Relaxed structures: Ta4W

In Ta4W, every W atom was replaced by Cr, Nb, Mo or Re. Each began in the structure of Ta4W, and the atoms and the lattice relaxed within its symmetry.

Ta4W (R-3m), relaxed in r2SCAN+rVV10 (our DFT code):
{"group": "R-3m", "cell": {"a": 4.612, "c": 14.165}, "sites": [["Ta", "6c", 0, 0, 0.1951], ["Ta", "6c", 0, 0, 0.3973], ["W", "3a", 0, 0, 0]]}

Ta4W (R-3m), relaxed in OFR2 (VASP):
{"group": "R-3m", "cell": {"a": 4.604, "c": 14.149}, "sites": [["Ta", "6c", 0, 0, 0.1955], ["Ta", "6c", 0, 0, 0.3974], ["W", "3a", 0, 0, 0]]}

Ta4W (R-3m), relaxed in HSE03 (our DFT code):
{"group": "R-3m", "cell": {"a": 4.626, "c": 14.217}, "sites": [["Ta", "6c", 0, 0, 0.1945], ["Ta", "6c", 0, 0, 0.3971], ["W", "3a", 0, 0, 0]]}

Ta4W (R-3m), relaxed in AM05 (SIESTA):
{"group": "R-3m", "cell": {"a": 4.59, "c": 14.09}, "sites": [["Ta", "6c", 0, 0, 0.1961], ["Ta", "6c", 0, 0, 0.3976], ["W", "3a", 0, 0, 0]]}

Ta4Cr (R-3m), relaxed in r2SCAN (our DFT code):
{"group": "R-3m", "cell": {"a": 4.555, "c": 13.971}, "sites": [["Cr", "3a", 0, 0, 0], ["Ta", "6c", 0, 0, 0.1925], ["Ta", "6c", 0, 0, 0.3944]]}

Ta4Cr (R-3m), relaxed in PBEsol (our DFT code):
{"group": "R-3m", "cell": {"a": 4.521, "c": 13.882}, "sites": [["Cr", "3a", 0, 0, 0], ["Ta", "6c", 0, 0, 0.1941], ["Ta", "6c", 0, 0, 0.3949]]}

Ta4Cr (R-3m), relaxed in r2SCAN+rVV10 (our DFT code):
{"group": "R-3m", "cell": {"a": 4.542, "c": 13.929}, "sites": [["Cr", "3a", 0, 0, 0], ["Ta", "6c", 0, 0, 0.1926], ["Ta", "6c", 0, 0, 0.3945]]}

Ta4Cr (R-3m), relaxed in OFR2 (VASP):
{"group": "R-3m", "cell": {"a": 4.53, "c": 13.919}, "sites": [["Cr", "3a", 0, 0, 0], ["Ta", "6c", 0, 0, 0.1931], ["Ta", "6c", 0, 0, 0.3944]]}

Ta4Cr (R-3m), relaxed in HSE06 (our DFT code):
{"group": "R-3m", "cell": {"a": 4.561, "c": 13.957}, "sites": [["Cr", "3a", 0, 0, 0], ["Ta", "6c", 0, 0, 0.1897], ["Ta", "6c", 0, 0, 0.3936]]}

Ta4Cr (R-3m), relaxed in HSE03 (our DFT code):
{"group": "R-3m", "cell": {"a": 4.556, "c": 13.987}, "sites": [["Cr", "3a", 0, 0, 0], ["Ta", "6c", 0, 0, 0.1903], ["Ta", "6c", 0, 0, 0.3936]]}

Ta4Nb (R-3m), relaxed in PBEsol (our DFT code):
{"group": "R-3m", "cell": {"a": 4.639, "c": 14.191}, "sites": [["Nb", "3a", 0, 0, 0], ["Ta", "6c", 0, 0, 0.1979], ["Ta", "6c", 0, 0, 0.3994]]}

Ta4Nb (R-3m), relaxed in r2SCAN+rVV10 (our DFT code):
{"group": "R-3m", "cell": {"a": 4.665, "c": 14.231}, "sites": [["Nb", "3a", 0, 0, 0], ["Ta", "6c", 0, 0, 0.1976], ["Ta", "6c", 0, 0, 0.3995]]}

Ta4Nb (R-3m), relaxed in OFR2 (VASP):
{"group": "R-3m", "cell": {"a": 4.652, "c": 14.212}, "sites": [["Nb", "3a", 0, 0, 0], ["Ta", "6c", 0, 0, 0.1979], ["Ta", "6c", 0, 0, 0.3994]]}

Ta4Nb (R-3m), relaxed in HSE06 (our DFT code):
{"group": "R-3m", "cell": {"a": 4.68, "c": 14.26}, "sites": [["Nb", "3a", 0, 0, 0], ["Ta", "6c", 0, 0, 0.1963], ["Ta", "6c", 0, 0, 0.399]]}

Ta4Nb (R-3m), relaxed in HSE03 (our DFT code):
{"group": "R-3m", "cell": {"a": 4.679, "c": 14.278}, "sites": [["Nb", "3a", 0, 0, 0], ["Ta", "6c", 0, 0, 0.1968], ["Ta", "6c", 0, 0, 0.3991]]}

Ta4Mo (R-3m), relaxed in r2SCAN+rVV10 (our DFT code):
{"group": "R-3m", "cell": {"a": 4.605, "c": 14.156}, "sites": [["Mo", "3a", 0, 0, 0], ["Ta", "6c", 0, 0, 0.194], ["Ta", "6c", 0, 0, 0.3969]]}

Ta4Mo (R-3m), relaxed in OFR2 (VASP):
{"group": "R-3m", "cell": {"a": 4.596, "c": 14.138}, "sites": [["Mo", "3a", 0, 0, 0], ["Ta", "6c", 0, 0, 0.1945], ["Ta", "6c", 0, 0, 0.397]]}

Ta4Mo (R-3m), relaxed in HSE03 (our DFT code):
{"group": "R-3m", "cell": {"a": 4.615, "c": 14.209}, "sites": [["Mo", "3a", 0, 0, 0], ["Ta", "6c", 0, 0, 0.193], ["Ta", "6c", 0, 0, 0.3965]]}

Ta4Re (R-3m), relaxed in PBEsol (our DFT code):
{"group": "R-3m", "cell": {"a": 4.556, "c": 14.068}, "sites": [["Re", "3a", 0, 0, 0], ["Ta", "6c", 0, 0, 0.1953], ["Ta", "6c", 0, 0, 0.397]]}

Ta4Re (R-3m), relaxed in r2SCAN+rVV10 (our DFT code):
{"group": "R-3m", "cell": {"a": 4.568, "c": 14.135}, "sites": [["Re", "3a", 0, 0, 0], ["Ta", "6c", 0, 0, 0.1948], ["Ta", "6c", 0, 0, 0.3969]]}

Ta4Re (R-3m), relaxed in OFR2 (VASP):
{"group": "R-3m", "cell": {"a": 4.562, "c": 14.111}, "sites": [["Re", "3a", 0, 0, 0], ["Ta", "6c", 0, 0, 0.195], ["Ta", "6c", 0, 0, 0.3969]]}

Ta4Re (R-3m), relaxed in HSE06 (our DFT code):
{"group": "R-3m", "cell": {"a": 4.586, "c": 14.164}, "sites": [["Re", "3a", 0, 0, 0], ["Ta", "6c", 0, 0, 0.1936], ["Ta", "6c", 0, 0, 0.3965]]}

Ta4Re (R-3m), relaxed in HSE03 (our DFT code):
{"group": "R-3m", "cell": {"a": 4.581, "c": 14.189}, "sites": [["Re", "3a", 0, 0, 0], ["Ta", "6c", 0, 0, 0.1941], ["Ta", "6c", 0, 0, 0.3965]]}

Ta4Re (R-3m), relaxed in AM05 (SIESTA):
{"group": "R-3m", "cell": {"a": 4.55, "c": 14.053}, "sites": [["Re", "3a", 0, 0, 0], ["Ta", "6c", 0, 0, 0.1955], ["Ta", "6c", 0, 0, 0.397]]}
